Relaxed structures: Bi4S3Se3

Sheets with different numbers of (100) layers were taken from layered Bi4S3Se3, stacked as in the bulk. Indices refer to the conventional cell of the ordered crystal (C2/m). On the hexagonal axes of the simpler crystal in which S and Se aren't told apart, (100) is of the type {0001}. Each sheet stands free in vacuum, and its atoms and in-plane lattice relaxed.

Bi4S3Se3 (C2/m), relaxed in PBE+D3(BJ) (GPAW):
{"group": "C2/m", "cell": {"a": 18.899, "b": 4.072, "c": 7.044, "beta": 96.77}, "sites": [["Bi", "4i", 0.0993, 0.5, 0.1956], ["Bi", "4i", 0.102, 0, 0.6989], ["S", "2a", 0, 0, 0], ["S", "4i", 0.175, 0, 0.3878], ["Se", "2d", 0, 0.5, 0.5], ["Se", "4i", 0.1877, 0.5, 0.8917]]}

A sheet of Bi4S3Se3 (C2/m), 1 layer, relaxed in PBE+D3(BJ) (GPAW):
10
Lattice="7.0147 0 0 0 4.0554 0 0 0 20.0508" pbc="T T F"
Se 1.167 2.028 6.466
S 4.694 0 6.731
Bi 2.336 0 8.083
Bi 5.87 2.028 8.159
S 0 0 10.025
Se 3.507 2.028 10.025
Bi 1.145 2.028 11.892
Bi 4.679 0 11.968
S 2.321 0 13.319
Se 5.848 2.028 13.585

A sheet of Bi4S3Se3 (C2/m), 2 layers, relaxed in PBE+D3(BJ) (GPAW):
20
Lattice="7.025 0 0 0 4.061 0 0 0 29.4508" pbc="T T F"
Se 1.158 2.031 6.439
S 4.699 0 6.71
Bi 2.331 0 8.05
Bi 5.873 2.031 8.135
S 0.003 0 10.003
Se 3.5 2.031 9.99
Bi 4.676 0 11.915
Bi 1.148 2.031 11.87
S 2.334 0 13.297
Se 5.839 2.031 13.534
Se 0.072 0 15.917
S 3.577 2.031 16.154
Bi 1.235 2.031 17.536
Bi 4.763 0 17.581
S 5.908 2.031 19.448
Se 2.411 0 19.461
Bi 0.038 0 21.316
Bi 3.58 2.031 21.401
S 1.212 2.031 22.741
Se 4.753 0 23.012
